Sc4Se3STe2 (Cm)

Sc4Se3STe2 was derived from Sb2Se2Te (R3m) by replacing Sb by Sc, then replacing 25% of the Se by S in an ordered pattern.

We optimised the atoms and lattice with plane-wave r2SCAN+rVV10 in our DFT code, keeping the symmetry. We then ran the hybrid HSE06 (VASP) and TM (VASP) on the result. For comparison we relaxed it with rVV10 (our DFT code).

Computing times, on virtual CPUs of a shared AMD EPYC server
Method | k-points | One run
r2SCAN+rVV10 (our DFT code) | 8×5×8 | 3.5 min on 2 CPUs
r2SCAN+rVV10 (VASP) | 8×5×8 | not given
rVV10 (our DFT code) | 8×5×8 | 3.6 min on 1 CPU
TM (VASP) | 8×5×8 | not given
HSE06 (VASP) | 4×3×4 | not given
One run is the wall time to compute the 10-atom cell from scratch, at fixed geometry with those k-points, plus any analysis of its bands, orbitals and charges, which differs between methods.

Spin-orbit coupling is left out of the properties listed below, though the crystal holds Te. The formation energy's elemental references include the S8 molecule. TM is Tao and Mo's meta-GGA, which comes from an expansion of the density matrix. TM typically makes a semiconductor's gap 1.0 eV too narrow.

Monoclinic, Cm (No. 8), with a = 19.315 Å, b = 3.889 Å, c = 6.739 Å, β = 96.7°
S 2a (0.0913, 0, 0.697)
Se 2a (0.5912, 0, 0.197), 2a (0.2481, 0, 0.081), 2a (0.7501, 0, 0.584)
Sc 2a (0.0038, 0, 0.996), 2a (0.5057, 0, 0.507), 2a (0.6790, 0, 0.889), 2a (0.1808, 0, 0.397)
Te 2a (0.9189, 0, 0.307), 2a (0.4162, 0, 0.805)

Band gap (eV): r2SCAN+rVV10 gives 0.49, HSE06 gives 0.89, rVV10 gives 0.26, TM gives 0.33
Formation energy (eV/atom): r2SCAN+rVV10 gives −1.776, rVV10 gives −1.522
Volume per atom (Å³): r2SCAN+rVV10 gives 25.14, rVV10 gives 25.63
Harmonic-mean hole mass (m_e): r2SCAN+rVV10 gives 0.50, TM gives 0.47

In r2SCAN+rVV10 the gap is direct in this ordered cell; the valence edge is mainly Te p and Sc d; the conduction edge is mainly Sc d.

Its r2SCAN+rVV10 energy of mixing from Sc2Se2Te and Sc2S2Te in the R3m structure is +6 meV/atom.